Relaxed structures: TiVFe2

The amount of Sc in strained TiVFe2 was varied, by putting it in place of one Ti atom in cells of 32 and 16 atoms. In each cell the atoms and the lattice normal to the strained plane relaxed.

TiVFe2 (P4/mmm), under +1% of biaxial strain in the (001) plane, spin-polarized, relaxed in PBEsol (Quantum ESPRESSO):
{"group": "P4/mmm", "cell": {"a": 2.893, "c": 5.736}, "sites": [["Fe", "2g", 0, 0, 0.2403], ["Ti", "1d", 0.5, 0.5, 0.5], ["V", "1c", 0.5, 0.5, 0]]}

Sc substituting for Ti in TiVFe2 (P4/mmm), under +1% of biaxial strain in the (001) plane, 12.5% Sc, spin-polarized, relaxed in PBEsol (Quantum ESPRESSO):
{"group": "I4/mmm", "cell": {"a": 8.184, "c": 11.55}, "sites": [["Fe", "16n", 0, 0.2488, 0.3711], ["Fe", "16n", 0, 0.2555, 0.1333], ["Sc", "2a", 0, 0, 0], ["Ti", "2b", 0, 0, 0.5], ["Ti", "4c", 0, 0.5, 0], ["Ti", "8h", 0.2488, 0.2488, 0.5], ["V", "4d", 0, 0.5, 0.25], ["V", "4e", 0, 0, 0.2519], ["V", "8f", 0.25, 0.25, 0.25]]}

Sc substituting for Ti in TiVFe2 (P4/mmm), under +1% of biaxial strain in the (001) plane, 25% Sc, spin-polarized, relaxed in PBEsol (Quantum ESPRESSO):
{"group": "I4/mmm", "cell": {"a": 5.787, "c": 11.613}, "sites": [["Fe", "16m", 0.2455, 0.2455, 0.1322], ["Sc", "2b", 0, 0, 0.5], ["Ti", "2a", 0, 0, 0], ["Ti", "4c", 0, 0.5, 0], ["V", "4d", 0, 0.5, 0.25], ["V", "4e", 0, 0, 0.2482]]}
